Relaxed structures: MnCr2Se4

Biaxial strain was applied to MnCr2Se4 in the (001) plane. Positive strain is tensile. The atoms and the rest of the lattice relaxed, so that the only stress is the imposed one.

MnCr2Se4 (P-1), -1% biaxial strain in the (001) plane, spin-polarized, relaxed in PBEsol:
{"group": "P-1", "cell": {"a": 3.537, "b": 6.171, "c": 6.806, "alpha": 63.84, "beta": 74.97, "gamma": 89.07}, "sites": [["Cr", "2i", 0.2342, 0.279, 0.4935], ["Mn", "1a", 0, 0, 0], ["Se", "2i", 0.1431, 0.459, 0.7587], ["Se", "2i", 0.3661, 0.0297, 0.2742]]}

MnCr2Se4 (P-1), -2% biaxial strain in the (001) plane, spin-polarized, relaxed in PBEsol:
{"group": "P-1", "cell": {"a": 3.501, "b": 6.109, "c": 6.821, "alpha": 64.34, "beta": 75.27, "gamma": 89.07}, "sites": [["Cr", "2i", 0.2308, 0.2805, 0.4939], ["Mn", "1a", 0, 0, 0], ["Se", "2i", 0.1456, 0.4596, 0.76], ["Se", "2i", 0.3669, 0.0295, 0.2747]]}

MnCr2Se4 (P-1), -3% biaxial strain in the (001) plane, spin-polarized, relaxed in PBEsol:
{"group": "P-1", "cell": {"a": 3.465, "b": 6.047, "c": 6.833, "alpha": 64.88, "beta": 75.58, "gamma": 89.07}, "sites": [["Cr", "2i", 0.2279, 0.2828, 0.4939], ["Mn", "1a", 0, 0, 0], ["Se", "2i", 0.1476, 0.4599, 0.7616], ["Se", "2i", 0.3674, 0.0289, 0.2756]]}

MnCr2Se4 (P-1), -3% biaxial strain in the (001) plane, other dimensions held, spin-polarized, relaxed in PBEsol:
{"group": "P-1", "cell": {"a": 6.047, "b": 6.73, "c": 6.93, "alpha": 104.79, "beta": 90.93, "gamma": 115.53}, "sites": [["Cr", "2i", 0.2838, 0.505, 0.1383], ["Cr", "2i", 0.284, 0.505, 0.6382], ["Mn", "1a", 0, 0, 0], ["Mn", "1b", 0, 0, 0.5], ["Se", "2i", 0.032, 0.7262, 0.1787], ["Se", "2i", 0.0322, 0.7262, 0.6786], ["Se", "2i", 0.4584, 0.2334, 0.5458], ["Se", "2i", 0.4584, 0.2335, 0.0458]]}
